Relaxed structures: HfZrTi2Si4

In HfZrTi2Si4, every Zr atom was replaced by Ni, Mo or W. Each began in the structure of HfZrTi2Si4, and the atoms and the lattice relaxed within its symmetry.

HfZrTi2Si4 (Pm), relaxed in r2SCAN (our DFT code):
{"group": "Pm", "cell": {"a": 5.148, "b": 3.707, "c": 6.719, "beta": 90.14}, "sites": [["Hf", "1b", 0.126, 0.5, 0.8259], ["Si", "1a", 0.1407, 0, 0.5292], ["Si", "1a", 0.3587, 0, 0.0577], ["Si", "1b", 0.6409, 0.5, 0.9718], ["Si", "1b", 0.86, 0.5, 0.4414], ["Ti", "1a", 0.8742, 0, 0.175], ["Ti", "1b", 0.3728, 0.5, 0.324], ["Zr", "1a", 0.6267, 0, 0.675]]}

HfZrTi2Si4 (Pm), relaxed in AM05 (VASP):
{"group": "Pm", "cell": {"a": 5.114, "b": 3.69, "c": 6.656, "beta": 90.12}, "sites": [["Hf", "1b", 0.1268, 0.5, 0.8253], ["Si", "1a", 0.1418, 0, 0.5287], ["Si", "1a", 0.3576, 0, 0.0579], ["Si", "1b", 0.6418, 0.5, 0.9721], ["Si", "1b", 0.8586, 0.5, 0.4413], ["Ti", "1a", 0.8736, 0, 0.1749], ["Ti", "1b", 0.3724, 0.5, 0.3243], ["Zr", "1a", 0.6275, 0, 0.6755]]}

HfZrTi2Si4 (Pm), relaxed in mBEEF (VASP):
{"group": "Pm", "cell": {"a": 5.122, "b": 3.677, "c": 6.711, "beta": 90.15}, "sites": [["Hf", "1b", 0.1244, 0.5, 0.8271], ["Si", "1a", 0.1399, 0, 0.5313], ["Si", "1a", 0.3593, 0, 0.0572], ["Si", "1b", 0.6404, 0.5, 0.9702], ["Si", "1b", 0.8609, 0.5, 0.4414], ["Ti", "1a", 0.8757, 0, 0.1741], ["Ti", "1b", 0.3741, 0.5, 0.3247], ["Zr", "1a", 0.6253, 0, 0.674]]}

HfZrTi2Si4 (Pm), relaxed in r2SCAN+SOC (our DFT code):
{"group": "Pm", "cell": {"a": 5.147, "b": 3.707, "c": 6.718, "beta": 90.14}, "sites": [["Hf", "1b", 0.126, 0.5, 0.8259], ["Si", "1a", 0.1407, 0, 0.5293], ["Si", "1a", 0.3586, 0, 0.0576], ["Si", "1b", 0.641, 0.5, 0.9718], ["Si", "1b", 0.86, 0.5, 0.4414], ["Ti", "1a", 0.8741, 0, 0.175], ["Ti", "1b", 0.3729, 0.5, 0.324], ["Zr", "1a", 0.6267, 0, 0.675]]}

HfZrTi2Si4 (Pm), relaxed in HSE06 (our DFT code):
{"group": "Pm", "cell": {"a": 5.147, "b": 3.693, "c": 6.695, "beta": 90.07}, "sites": [["Hf", "1b", 0.1255, 0.5, 0.8275], ["Si", "1a", 0.1413, 0, 0.5289], ["Si", "1a", 0.3581, 0, 0.0595], ["Si", "1b", 0.6416, 0.5, 0.9715], ["Si", "1b", 0.8588, 0.5, 0.44], ["Ti", "1a", 0.8749, 0, 0.1746], ["Ti", "1b", 0.374, 0.5, 0.3248], ["Zr", "1a", 0.6259, 0, 0.6731]]}

HfZrTi2Si4 (Pm), relaxed in HISS+SOC (our DFT code):
{"group": "Pm", "cell": {"a": 5.134, "b": 3.676, "c": 6.667, "beta": 90.09}, "sites": [["Hf", "1b", 0.1247, 0.5, 0.8284], ["Si", "1a", 0.1404, 0, 0.5288], ["Si", "1a", 0.359, 0, 0.0601], ["Si", "1b", 0.6409, 0.5, 0.9719], ["Si", "1b", 0.8598, 0.5, 0.4391], ["Ti", "1a", 0.8755, 0, 0.1743], ["Ti", "1b", 0.3744, 0.5, 0.325], ["Zr", "1a", 0.6252, 0, 0.6723]]}

HfNiTi2Si4 (Pm), relaxed in AM05 (VASP) (doubtful: it relaxed to a cell whose proportions differ from the given one's by over 8%):
{"group": "Pm", "cell": {"a": 4.955, "b": 3.759, "c": 6.397, "beta": 100.82}, "sites": [["Hf", "1b", 0.23, 0.5, 0.1834], ["Ni", "1a", 0.5428, 0, 0.413], ["Si", "1a", 0.0778, 0, 0.442], ["Si", "1a", 0.4151, 0, 0.9575], ["Si", "1b", 0.7144, 0.5, 0.0365], ["Si", "1b", 0.7887, 0.5, 0.495], ["Ti", "1a", 0.8879, 0, 0.7967], ["Ti", "1b", 0.3434, 0.5, 0.6759]]}

HfNiTi2Si4 (Pm), relaxed in mBEEF (VASP):
{"group": "Pm", "cell": {"a": 4.926, "b": 3.677, "c": 6.671, "beta": 100.14}, "sites": [["Hf", "1b", 0.2297, 0.5, 0.1821], ["Ni", "1a", 0.5373, 0, 0.4305], ["Si", "1a", 0.0744, 0, 0.4385], ["Si", "1a", 0.4142, 0, 0.9532], ["Si", "1b", 0.7111, 0.5, 0.0308], ["Si", "1b", 0.7939, 0.5, 0.4976], ["Ti", "1a", 0.8937, 0, 0.7945], ["Ti", "1b", 0.3458, 0.5, 0.6727]]}

HfNiTi2Si4 (Pm), relaxed in r2SCAN+SOC (our DFT code):
{"group": "Pm", "cell": {"a": 4.916, "b": 3.695, "c": 6.785, "beta": 99.72}, "sites": [["Hf", "1b", 0.2296, 0.5, 0.182], ["Ni", "1a", 0.543, 0, 0.4354], ["Si", "1a", 0.0773, 0, 0.4409], ["Si", "1a", 0.4085, 0, 0.9497], ["Si", "1b", 0.7101, 0.5, 0.0231], ["Si", "1b", 0.7954, 0.5, 0.5037], ["Ti", "1a", 0.8904, 0, 0.7922], ["Ti", "1b", 0.3457, 0.5, 0.673]]}

HfNiTi2Si4 (Pm), relaxed in HSE06 (our DFT code):
{"group": "Pm", "cell": {"a": 4.911, "b": 3.671, "c": 6.826, "beta": 99.47}, "sites": [["Hf", "1b", 0.2294, 0.5, 0.1801], ["Ni", "1a", 0.5425, 0, 0.4411], ["Si", "1a", 0.0772, 0, 0.4396], ["Si", "1a", 0.4075, 0, 0.9452], ["Si", "1b", 0.71, 0.5, 0.023], ["Si", "1b", 0.7947, 0.5, 0.5063], ["Ti", "1a", 0.8947, 0, 0.7919], ["Ti", "1b", 0.3441, 0.5, 0.6727]]}

HfNiTi2Si4 (Pm), relaxed in HISS+SOC (our DFT code):
{"group": "Pm", "cell": {"a": 4.88, "b": 3.648, "c": 6.848, "beta": 99.38}, "sites": [["Hf", "1b", 0.2315, 0.5, 0.1802], ["Ni", "1a", 0.5413, 0, 0.4453], ["Si", "1a", 0.0755, 0, 0.439], ["Si", "1a", 0.4083, 0, 0.9438], ["Si", "1b", 0.7106, 0.5, 0.0212], ["Si", "1b", 0.7946, 0.5, 0.5065], ["Ti", "1a", 0.8957, 0, 0.7911], ["Ti", "1b", 0.3425, 0.5, 0.6727]]}

HfMoTi2Si4 (Pm), relaxed in PBEsol (our DFT code):
{"group": "Pm", "cell": {"a": 5.0, "b": 3.673, "c": 6.467, "beta": 91.11}, "sites": [["Hf", "1b", 0.1309, 0.5, 0.1754], ["Mo", "1a", 0.6263, 0, 0.3233], ["Si", "1a", 0.1459, 0, 0.4666], ["Si", "1a", 0.3616, 0, 0.9453], ["Si", "1b", 0.6419, 0.5, 0.0395], ["Si", "1b", 0.8518, 0.5, 0.5482], ["Ti", "1a", 0.8736, 0, 0.8253], ["Ti", "1b", 0.368, 0.5, 0.6765]]}

HfMoTi2Si4 (Pm), relaxed in AM05 (VASP):
{"group": "Pm", "cell": {"a": 4.995, "b": 3.671, "c": 6.449, "beta": 91.14}, "sites": [["Hf", "1b", 0.131, 0.5, 0.1754], ["Mo", "1a", 0.6264, 0, 0.3231], ["Si", "1a", 0.1453, 0, 0.467], ["Si", "1a", 0.362, 0, 0.9455], ["Si", "1b", 0.6416, 0.5, 0.0392], ["Si", "1b", 0.8521, 0.5, 0.548], ["Ti", "1a", 0.8735, 0, 0.8255], ["Ti", "1b", 0.368, 0.5, 0.6764]]}

HfMoTi2Si4 (Pm), relaxed in r2SCAN+SOC (our DFT code):
{"group": "Pm", "cell": {"a": 5.016, "b": 3.682, "c": 6.519, "beta": 91.13}, "sites": [["Hf", "1b", 0.1301, 0.5, 0.1754], ["Mo", "1a", 0.6259, 0, 0.3227], ["Si", "1a", 0.1443, 0, 0.4661], ["Si", "1a", 0.3633, 0, 0.9466], ["Si", "1b", 0.6408, 0.5, 0.0394], ["Si", "1b", 0.8531, 0.5, 0.5475], ["Ti", "1a", 0.8748, 0, 0.8252], ["Ti", "1b", 0.3678, 0.5, 0.6772]]}

HfMoTi2Si4 (Pm), relaxed in HSE06 (our DFT code):
{"group": "Pm", "cell": {"a": 5.006, "b": 3.671, "c": 6.503, "beta": 91.24}, "sites": [["Hf", "1b", 0.1298, 0.5, 0.1745], ["Mo", "1a", 0.6272, 0, 0.3232], ["Si", "1a", 0.1459, 0, 0.4666], ["Si", "1a", 0.3626, 0, 0.9449], ["Si", "1b", 0.6408, 0.5, 0.0394], ["Si", "1b", 0.8517, 0.5, 0.5486], ["Ti", "1a", 0.8751, 0, 0.8256], ["Ti", "1b", 0.3668, 0.5, 0.6773]]}

HfMoTi2Si4 (Pm), relaxed in HISS+SOC (our DFT code):
{"group": "Pm", "cell": {"a": 4.985, "b": 3.653, "c": 6.475, "beta": 91.28}, "sites": [["Hf", "1b", 0.1293, 0.5, 0.1743], ["Mo", "1a", 0.6269, 0, 0.323], ["Si", "1a", 0.1452, 0, 0.467], ["Si", "1a", 0.3629, 0, 0.9447], ["Si", "1b", 0.6402, 0.5, 0.0388], ["Si", "1b", 0.8528, 0.5, 0.5492], ["Ti", "1a", 0.8752, 0, 0.8259], ["Ti", "1b", 0.3674, 0.5, 0.677]]}

HfWTi2Si4 (Pm), relaxed in r2SCAN (our DFT code):
{"group": "Pm", "cell": {"a": 5.002, "b": 3.696, "c": 6.486, "beta": 91.17}, "sites": [["Hf", "1b", 0.1305, 0.5, 0.1761], ["Si", "1a", 0.144, 0, 0.4667], ["Si", "1a", 0.3627, 0, 0.946], ["Si", "1b", 0.6404, 0.5, 0.039], ["Si", "1b", 0.8541, 0.5, 0.5482], ["Ti", "1a", 0.8732, 0, 0.8252], ["Ti", "1b", 0.3694, 0.5, 0.6754], ["W", "1a", 0.6257, 0, 0.3234]]}

HfWTi2Si4 (Pm), relaxed in PBEsol (our DFT code):
{"group": "Pm", "cell": {"a": 4.987, "b": 3.688, "c": 6.437, "beta": 91.12}, "sites": [["Hf", "1b", 0.1313, 0.5, 0.1762], ["Si", "1a", 0.1454, 0, 0.4671], ["Si", "1a", 0.3607, 0, 0.9446], ["Si", "1b", 0.6415, 0.5, 0.0387], ["Si", "1b", 0.853, 0.5, 0.5494], ["Ti", "1a", 0.8721, 0, 0.8254], ["Ti", "1b", 0.3696, 0.5, 0.6748], ["W", "1a", 0.6264, 0, 0.3238]]}

HfWTi2Si4 (Pm), relaxed in AM05 (VASP):
{"group": "Pm", "cell": {"a": 4.981, "b": 3.683, "c": 6.42, "beta": 91.18}, "sites": [["Hf", "1b", 0.1315, 0.5, 0.1762], ["Si", "1a", 0.1448, 0, 0.4675], ["Si", "1a", 0.3613, 0, 0.9449], ["Si", "1b", 0.6413, 0.5, 0.0385], ["Si", "1b", 0.8531, 0.5, 0.549], ["Ti", "1a", 0.8722, 0, 0.8256], ["Ti", "1b", 0.3694, 0.5, 0.6748], ["W", "1a", 0.6263, 0, 0.3235]]}

HfWTi2Si4 (Pm), relaxed in r2SCAN+SOC (our DFT code):
{"group": "Pm", "cell": {"a": 4.999, "b": 3.696, "c": 6.486, "beta": 91.17}, "sites": [["Hf", "1b", 0.1307, 0.5, 0.1764], ["Si", "1a", 0.1439, 0, 0.4667], ["Si", "1a", 0.3626, 0, 0.9461], ["Si", "1b", 0.6404, 0.5, 0.0388], ["Si", "1b", 0.854, 0.5, 0.5483], ["Ti", "1a", 0.8732, 0, 0.8251], ["Ti", "1b", 0.3693, 0.5, 0.6755], ["W", "1a", 0.6258, 0, 0.3231]]}

HfWTi2Si4 (Pm), relaxed in HSE06 (our DFT code):
{"group": "Pm", "cell": {"a": 4.993, "b": 3.689, "c": 6.473, "beta": 91.25}, "sites": [["Hf", "1b", 0.1301, 0.5, 0.1751], ["Si", "1a", 0.1454, 0, 0.4671], ["Si", "1a", 0.362, 0, 0.9443], ["Si", "1b", 0.6403, 0.5, 0.0385], ["Si", "1b", 0.8535, 0.5, 0.5497], ["Ti", "1a", 0.8736, 0, 0.8259], ["Ti", "1b", 0.3683, 0.5, 0.6756], ["W", "1a", 0.6268, 0, 0.3238]]}

HfWTi2Si4 (Pm), relaxed in HISS+SOC (our DFT code):
{"group": "Pm", "cell": {"a": 4.97, "b": 3.672, "c": 6.444, "beta": 91.27}, "sites": [["Hf", "1b", 0.1297, 0.5, 0.1751], ["Si", "1a", 0.1447, 0, 0.4677], ["Si", "1a", 0.3621, 0, 0.9441], ["Si", "1b", 0.6396, 0.5, 0.0379], ["Si", "1b", 0.8547, 0.5, 0.5503], ["Ti", "1a", 0.8736, 0, 0.8261], ["Ti", "1b", 0.3691, 0.5, 0.6752], ["W", "1a", 0.6266, 0, 0.3237]]}

HfWTi2Si4 (Pm), held on the lattice of HfZrTi2Si4, relaxed in r2SCAN (our DFT code):
{"group": "Pm", "cell": {"a": 5.148, "b": 3.707, "c": 6.72, "beta": 90.14}, "sites": [["Hf", "1b", 0.1265, 0.5, 0.8244], ["Si", "1a", 0.1471, 0, 0.5355], ["Si", "1a", 0.3646, 0, 0.0533], ["Si", "1b", 0.6404, 0.5, 0.9575], ["Si", "1b", 0.851, 0.5, 0.4539], ["Ti", "1a", 0.8789, 0, 0.1735], ["Ti", "1b", 0.3668, 0.5, 0.3235], ["W", "1a", 0.6246, 0, 0.6784]]}

HfWTi2Si4 (Pm), held on the lattice of HfZrTi2Si4, relaxed in PBEsol (our DFT code):
{"group": "Pm", "cell": {"a": 5.119, "b": 3.693, "c": 6.669, "beta": 90.12}, "sites": [["Hf", "1b", 0.1275, 0.5, 0.824], ["Si", "1a", 0.1483, 0, 0.5348], ["Si", "1a", 0.3622, 0, 0.0547], ["Si", "1b", 0.6419, 0.5, 0.9582], ["Si", "1b", 0.8499, 0.5, 0.4528], ["Ti", "1a", 0.8776, 0, 0.1739], ["Ti", "1b", 0.3674, 0.5, 0.3239], ["W", "1a", 0.6251, 0, 0.6777]]}

HfWTi2Si4 (Pm), held on the lattice of HfZrTi2Si4, relaxed in AM05 (VASP):
{"group": "Pm", "cell": {"a": 5.114, "b": 3.69, "c": 6.656, "beta": 90.12}, "sites": [["Hf", "1b", 0.1275, 0.5, 0.824], ["Si", "1a", 0.1479, 0, 0.5346], ["Si", "1a", 0.363, 0, 0.054], ["Si", "1b", 0.6416, 0.5, 0.9584], ["Si", "1b", 0.85, 0.5, 0.4533], ["Ti", "1a", 0.8777, 0, 0.1736], ["Ti", "1b", 0.3672, 0.5, 0.3237], ["W", "1a", 0.6253, 0, 0.6784]]}

HfWTi2Si4 (Pm), held on the lattice of HfZrTi2Si4, relaxed in r2SCAN+SOC (our DFT code):
{"group": "Pm", "cell": {"a": 5.147, "b": 3.707, "c": 6.718, "beta": 90.14}, "sites": [["Hf", "1b", 0.1265, 0.5, 0.8242], ["Si", "1a", 0.147, 0, 0.5355], ["Si", "1a", 0.3644, 0, 0.0533], ["Si", "1b", 0.6404, 0.5, 0.9578], ["Si", "1b", 0.8509, 0.5, 0.4538], ["Ti", "1a", 0.8789, 0, 0.1734], ["Ti", "1b", 0.3669, 0.5, 0.3233], ["W", "1a", 0.6248, 0, 0.6789]]}

HfWTi2Si4 (Pm), held on the lattice of HfZrTi2Si4, relaxed in HSE06 (our DFT code):
{"group": "Pm", "cell": {"a": 5.147, "b": 3.695, "c": 6.694, "beta": 90.07}, "sites": [["Hf", "1b", 0.1259, 0.5, 0.8258], ["Si", "1a", 0.149, 0, 0.535], ["Si", "1a", 0.3634, 0, 0.0555], ["Si", "1b", 0.6403, 0.5, 0.9577], ["Si", "1b", 0.8506, 0.5, 0.4521], ["Ti", "1a", 0.8794, 0, 0.1731], ["Ti", "1b", 0.3657, 0.5, 0.3235], ["W", "1a", 0.6257, 0, 0.6773]]}

HfWTi2Si4 (Pm), held on the lattice of HfZrTi2Si4, relaxed in HISS+SOC (our DFT code):
{"group": "Pm", "cell": {"a": 5.134, "b": 3.677, "c": 6.667, "beta": 90.09}, "sites": [["Hf", "1b", 0.1252, 0.5, 0.8259], ["Si", "1a", 0.148, 0, 0.5346], ["Si", "1a", 0.3637, 0, 0.0559], ["Si", "1b", 0.6394, 0.5, 0.9583], ["Si", "1b", 0.852, 0.5, 0.4513], ["Ti", "1a", 0.8796, 0, 0.1728], ["Ti", "1b", 0.3666, 0.5, 0.324], ["W", "1a", 0.6255, 0, 0.6772]]}
